Relaxed structures: HfTe2

In HfTe2, every Te atom was replaced by S or Se. Each began in the structure of HfTe2, and the atoms and the lattice relaxed within its symmetry.

HfTe2 (P63mc), relaxed in rVV10 (VASP):
{"group": "P6_3mc", "cell": {"a": 4.018, "c": 13.764}, "sites": [["Hf", "2b", "1/3", "2/3", 0], ["Te", "2a", 0, 0, 0.1297], ["Te", "2b", "1/3", "2/3", 0.3711]]}

HfTe2 (P63mc), relaxed in LDA (our DFT code):
{"group": "P6_3mc", "cell": {"a": 3.833, "c": 13.314}, "sites": [["Hf", "2b", "1/3", "2/3", 0.9999], ["Te", "2a", 0, 0, 0.134], ["Te", "2b", "1/3", "2/3", 0.3669]]}

HfTe2 (P63mc), relaxed in vdW-DF3-opt1 (Quantum ESPRESSO):
{"group": "P6_3mc", "cell": {"a": 3.909, "c": 13.542}, "sites": [["Hf", "2b", "1/3", "2/3", 0.9999], ["Te", "2a", 0, 0, 0.1317], ["Te", "2b", "1/3", "2/3", 0.3692]]}

HfS2 (P63mc), relaxed in r2SCAN+rVV10 (our DFT code):
{"group": "P6_3mc", "cell": {"a": 3.633, "c": 11.889}, "sites": [["Hf", "2b", "1/3", "2/3", 0.0002], ["S", "2a", 0, 0, 0.1211], ["S", "2b", "1/3", "2/3", 0.3795]]}

HfS2 (P63mc), relaxed in rVV10 (VASP):
{"group": "P6_3mc", "cell": {"a": 3.668, "c": 11.801}, "sites": [["Hf", "2b", "1/3", "2/3", 0.0002], ["S", "2a", 0, 0, 0.1233], ["S", "2b", "1/3", "2/3", 0.3773]]}

HfS2 (P63mc), relaxed in LDA (our DFT code):
{"group": "P6_3mc", "cell": {"a": 3.563, "c": 11.554}, "sites": [["Hf", "2b", "1/3", "2/3", 0.0002], ["S", "2a", 0, 0, 0.1251], ["S", "2b", "1/3", "2/3", 0.3755]]}

HfSe2 (P63mc), relaxed in r2SCAN+rVV10 (our DFT code):
{"group": "P6_3mc", "cell": {"a": 3.754, "c": 12.571}, "sites": [["Hf", "2b", "1/3", "2/3", 0.0002], ["Se", "2a", 0, 0, 0.1242], ["Se", "2b", "1/3", "2/3", 0.3764]]}

HfSe2 (P63mc), relaxed in rVV10 (VASP):
{"group": "P6_3mc", "cell": {"a": 3.801, "c": 12.56}, "sites": [["Hf", "2b", "1/3", "2/3", 0.0001], ["Se", "2a", 0, 0, 0.1266], ["Se", "2b", "1/3", "2/3", 0.3741]]}

HfSe2 (P63mc), relaxed in LDA (our DFT code):
{"group": "P6_3mc", "cell": {"a": 3.674, "c": 12.212}, "sites": [["Hf", "2b", "1/3", "2/3", 0.0001], ["Se", "2a", 0, 0, 0.1286], ["Se", "2b", "1/3", "2/3", 0.3722]]}

HfSe2 (P63mc), relaxed in vdW-DF3-opt1 (Quantum ESPRESSO):
{"group": "P6_3mc", "cell": {"a": 3.72, "c": 12.446}, "sites": [["Hf", "2b", "1/3", "2/3", 0.0001], ["Se", "2a", 0, 0, 0.1268], ["Se", "2b", "1/3", "2/3", 0.3739]]}

HfSe2 (P63mc), relaxed in optB88-vdW (CP2K):
{"group": "P6_3mc", "cell": {"a": 3.774, "c": 12.678}, "sites": [["Hf", "2b", "1/3", "2/3", 0.0002], ["Se", "2a", 0, 0, 0.1245], ["Se", "2b", "1/3", "2/3", 0.3761]]}
